Relaxed structures: AuAg6

In AuAg6 at 10 GPa, every Au atom was replaced by Cu, Pd or Pt. Each began in the structure of AuAg6, and the atoms and the lattice relaxed at 10 GPa within its symmetry.

CuAg6 (R-3m), at 10 GPa, relaxed in r2SCAN (VASP):
{"group": "R-3m", "cell": {"a": 4.436, "c": 19.0}, "sites": [["Ag", "6c", 0, 0, 0.1397], ["Ag", "6c", 0, 0, 0.2877], ["Ag", "6c", 0, 0, 0.4283], ["Cu", "3a", 0, 0, 0]]}

CuAg6 (R-3m), at 10 GPa, relaxed in PBEsol (VASP):
{"group": "R-3m", "cell": {"a": 4.39, "c": 18.825}, "sites": [["Ag", "6c", 0, 0, 0.14], ["Ag", "6c", 0, 0, 0.2877], ["Ag", "6c", 0, 0, 0.4284], ["Cu", "3a", 0, 0, 0]]}

PdAg6 (R-3m), at 10 GPa, relaxed in r2SCAN (VASP):
{"group": "R-3m", "cell": {"a": 4.474, "c": 19.187}, "sites": [["Ag", "6c", 0, 0, 0.1423], ["Ag", "6c", 0, 0, 0.2857], ["Ag", "6c", 0, 0, 0.4276], ["Pd", "3a", 0, 0, 0]]}

PdAg6 (R-3m), at 10 GPa, relaxed in PBEsol (VASP):
{"group": "R-3m", "cell": {"a": 4.426, "c": 18.987}, "sites": [["Ag", "6c", 0, 0, 0.1424], ["Ag", "6c", 0, 0, 0.2857], ["Ag", "6c", 0, 0, 0.4276], ["Pd", "3a", 0, 0, 0]]}

PtAg6 (R-3m), at 10 GPa, relaxed in r2SCAN (VASP):
{"group": "R-3m", "cell": {"a": 4.483, "c": 19.198}, "sites": [["Ag", "6c", 0, 0, 0.1422], ["Ag", "6c", 0, 0, 0.2851], ["Ag", "6c", 0, 0, 0.4274], ["Pt", "3a", 0, 0, 0]]}

PtAg6 (R-3m), at 10 GPa, relaxed in PBEsol (VASP):
{"group": "R-3m", "cell": {"a": 4.436, "c": 19.0}, "sites": [["Ag", "6c", 0, 0, 0.1424], ["Ag", "6c", 0, 0, 0.2851], ["Ag", "6c", 0, 0, 0.4274], ["Pt", "3a", 0, 0, 0]]}
